Relaxed structures: Al6BAs7

In Al6BAs7, one B atom in 4 was replaced by Be, Si or Ga. All runs used one cell of 56 atoms, in which the atoms and the lattice relaxed.

Be substituting for B in Al6BAs7 (R3m), 1 in 4, relaxed in r2SCAN:
{"group": "R3m", "cell": {"a": 7.891, "c": 67.876}, "sites": [["Al", "3a", 0, 0, 0.0722], ["Al", "3a", 0, 0, 0.3564], ["Al", "3a", 0, 0, 0.503], ["Al", "3a", 0, 0, 0.6417], ["Al", "3a", 0, 0, 0.7865], ["Al", "3a", 0, 0, 0.926], ["Al", "9b", 0.0002, 0.5001, 0.7877], ["Al", "9b", 0.0009, 0.5005, 0.9258], ["Al", "9b", 0.0011, 0.5006, 0.0719], ["Al", "9b", 0.0065, 0.5032, 0.5029], ["Al", "9b", 0.167, 0.334, 0.9745], ["Al", "9b", 0.167, 0.334, 0.69], ["As", "3a", 0, 0, 0.1083], ["As", "3a", 0, 0, 0.2471], ["As", "3a", 0, 0, 0.3925], ["As", "3a", 0, 0, 0.5392], ["As", "3a", 0, 0, 0.6777], ["As", "3a", 0, 0, 0.8222], ["As", "3a", 0, 0, 0.962], ["As", "9b", 0.0002, 0.5001, 0.6773], ["As", "9b", 0.0012, 0.5006, 0.8239], ["As", "9b", 0.0022, 0.5011, 0.108], ["As", "9b", 0.017, 0.5085, 0.539], ["As", "9b", 0.1669, 0.3337, 0.7261], ["As", "9b", 0.1674, 0.3348, 0.5792], ["As", "9b", 0.1679, 0.3357, 0.2953], ["B", "9b", 0.1762, 0.3524, 0.5486], ["Be", "3a", 0, 0, 0.2149]]}

Be substituting for B in Al6BAs7 (R3m), 1 in 4, relaxed in PBEsol:
{"group": "R3m", "cell": {"a": 7.872, "c": 67.887}, "sites": [["Al", "3a", 0, 0, 0.0723], ["Al", "3a", 0, 0, 0.3564], ["Al", "3a", 0, 0, 0.5033], ["Al", "3a", 0, 0, 0.6417], ["Al", "3a", 0, 0, 0.7865], ["Al", "3a", 0, 0, 0.9258], ["Al", "9b", 0.0003, 0.5002, 0.7879], ["Al", "9b", 0.0011, 0.5005, 0.9257], ["Al", "9b", 0.0014, 0.5007, 0.072], ["Al", "9b", 0.0072, 0.5036, 0.5032], ["Al", "9b", 0.167, 0.334, 0.9744], ["Al", "9b", 0.1671, 0.3343, 0.69], ["As", "3a", 0, 0, 0.1084], ["As", "3a", 0, 0, 0.2467], ["As", "3a", 0, 0, 0.3924], ["As", "3a", 0, 0, 0.5394], ["As", "3a", 0, 0, 0.6777], ["As", "3a", 0, 0, 0.8222], ["As", "3a", 0, 0, 0.9618], ["As", "9b", 0.0004, 0.5002, 0.6771], ["As", "9b", 0.0016, 0.5008, 0.824], ["As", "9b", 0.0027, 0.5014, 0.108], ["As", "9b", 0.0166, 0.5083, 0.5393], ["As", "9b", 0.1669, 0.3338, 0.7261], ["As", "9b", 0.1672, 0.3344, 0.5789], ["As", "9b", 0.168, 0.336, 0.2951], ["B", "9b", 0.1756, 0.3512, 0.5484], ["Be", "3a", 0, 0, 0.2145]]}

Si substituting for B in Al6BAs7 (R3m), 1 in 4, spin-polarized, relaxed in r2SCAN:
{"group": "R3m", "cell": {"a": 7.929, "c": 67.646}, "sites": [["Al", "3a", 0, 0, 0.0721], ["Al", "3a", 0, 0, 0.3564], ["Al", "3a", 0, 0, 0.5036], ["Al", "3a", 0, 0, 0.6413], ["Al", "3a", 0, 0, 0.7864], ["Al", "3a", 0, 0, 0.9261], ["Al", "9b", 0.0002, 0.5001, 0.7877], ["Al", "9b", 0.001, 0.5005, 0.0719], ["Al", "9b", 0.0052, 0.5026, 0.5024], ["Al", "9b", 0.1669, 0.3338, 0.6899], ["Al", "9b", 0.167, 0.3339, 0.9744], ["Al", "9b", 0.1691, 0.3383, 0.2589], ["As", "3a", 0, 0, 0.1084], ["As", "3a", 0, 0, 0.248], ["As", "3a", 0, 0, 0.3926], ["As", "3a", 0, 0, 0.5398], ["As", "3a", 0, 0, 0.6776], ["As", "3a", 0, 0, 0.8223], ["As", "3a", 0, 0, 0.9622], ["As", "9b", 0.0022, 0.5011, 0.1081], ["As", "9b", 0.0342, 0.5171, 0.5389], ["As", "9b", 0.1667, 0.3334, 0.0107], ["As", "9b", 0.1668, 0.3336, 0.7262], ["As", "9b", 0.1669, 0.3339, 0.1574], ["As", "9b", 0.1673, 0.3346, 0.2952], ["As", "9b", 0.1683, 0.3366, 0.5796], ["B", "9b", 0.1752, 0.3503, 0.5489], ["Si", "3a", 0, 0, 0.213]]}

Si substituting for B in Al6BAs7 (R3m), 1 in 4, spin-polarized, relaxed in PBEsol:
{"group": "R3m", "cell": {"a": 7.914, "c": 67.622}, "sites": [["Al", "3a", 0, 0, 0.0722], ["Al", "3a", 0, 0, 0.3564], ["Al", "3a", 0, 0, 0.5039], ["Al", "3a", 0, 0, 0.6414], ["Al", "3a", 0, 0, 0.7863], ["Al", "3a", 0, 0, 0.9261], ["Al", "9b", 0.0002, 0.5001, 0.7878], ["Al", "9b", 0.0013, 0.5006, 0.0719], ["Al", "9b", 0.0054, 0.5027, 0.5025], ["Al", "9b", 0.167, 0.3339, 0.6899], ["Al", "9b", 0.167, 0.3341, 0.9743], ["Al", "9b", 0.1694, 0.3389, 0.2588], ["As", "3a", 0, 0, 0.1085], ["As", "3a", 0, 0, 0.248], ["As", "3a", 0, 0, 0.3925], ["As", "3a", 0, 0, 0.5402], ["As", "3a", 0, 0, 0.6776], ["As", "3a", 0, 0, 0.8222], ["As", "3a", 0, 0, 0.9621], ["As", "9b", 0.0027, 0.5013, 0.1081], ["As", "9b", 0.0358, 0.5179, 0.539], ["As", "9b", 0.1667, 0.3334, 0.0106], ["As", "9b", 0.1668, 0.3337, 0.7262], ["As", "9b", 0.1671, 0.3343, 0.1575], ["As", "9b", 0.1674, 0.3348, 0.2951], ["As", "9b", 0.1684, 0.3368, 0.5794], ["B", "9b", 0.1746, 0.3492, 0.5488], ["Si", "3a", 0, 0, 0.2129]]}

Ga substituting for B in Al6BAs7 (R3m), 1 in 4, relaxed in r2SCAN:
{"group": "R3m", "cell": {"a": 7.915, "c": 67.917}, "sites": [["Al", "3a", 0, 0, 0.0741], ["Al", "3a", 0, 0, 0.2139], ["Al", "3a", 0, 0, 0.3578], ["Al", "3a", 0, 0, 0.4971], ["Al", "3a", 0, 0, 0.6437], ["Al", "3a", 0, 0, 0.9278], ["Al", "9b", 0.0002, 0.5001, 0.3589], ["Al", "9b", 0.0013, 0.5006, 0.6433], ["Al", "9b", 0.0054, 0.5027, 0.0738], ["Al", "9b", 0.1667, 0.3334, 0.5458], ["Al", "9b", 0.1674, 0.3347, 0.2615], ["Al", "9b", 0.17, 0.3399, 0.8312], ["As", "3a", 0, 0, 0.038], ["As", "3a", 0, 0, 0.1782], ["As", "3a", 0, 0, 0.3219], ["As", "3a", 0, 0, 0.461], ["As", "3a", 0, 0, 0.6076], ["As", "3a", 0, 0, 0.75], ["As", "3a", 0, 0, 0.8917], ["As", "9b", 0.0007, 0.5004, 0.6071], ["As", "9b", 0.0018, 0.5009, 0.7539], ["As", "9b", 0.0039, 0.5019, 0.0377], ["As", "9b", 0.1668, 0.3336, 0.5096], ["As", "9b", 0.1669, 0.3338, 0.656], ["As", "9b", 0.1679, 0.3358, 0.2254], ["As", "9b", 0.1809, 0.3618, 0.7949], ["B", "9b", 0.0148, 0.5074, 0.7847], ["Ga", "3a", 0, 0, 0.7854]]}

Ga substituting for B in Al6BAs7 (R3m), 1 in 4, relaxed in PBEsol:
{"group": "R3m", "cell": {"a": 7.902, "c": 67.884}, "sites": [["Al", "3a", 0, 0, 0.0723], ["Al", "3a", 0, 0, 0.3562], ["Al", "3a", 0, 0, 0.5031], ["Al", "3a", 0, 0, 0.6423], ["Al", "3a", 0, 0, 0.786], ["Al", "3a", 0, 0, 0.9258], ["Al", "9b", 0.0001, 0.5001, 0.7877], ["Al", "9b", 0.0017, 0.5009, 0.0718], ["Al", "9b", 0.0072, 0.5036, 0.5023], ["Al", "9b", 0.1668, 0.3336, 0.9743], ["Al", "9b", 0.1675, 0.3351, 0.6901], ["Al", "9b", 0.1698, 0.3397, 0.2594], ["As", "3a", 0, 0, 0.1084], ["As", "3a", 0, 0, 0.2501], ["As", "3a", 0, 0, 0.3923], ["As", "3a", 0, 0, 0.5393], ["As", "3a", 0, 0, 0.6782], ["As", "3a", 0, 0, 0.8217], ["As", "3a", 0, 0, 0.9618], ["As", "9b", 0.0004, 0.5002, 0.8239], ["As", "9b", 0.0006, 0.5003, 0.6772], ["As", "9b", 0.0031, 0.5016, 0.1079], ["As", "9b", 0.03, 0.515, 0.5386], ["As", "9b", 0.1671, 0.3342, 0.7262], ["As", "9b", 0.1676, 0.3352, 0.5791], ["As", "9b", 0.1689, 0.3378, 0.2956], ["B", "9b", 0.174, 0.348, 0.5485], ["Ga", "3a", 0, 0, 0.2145]]}
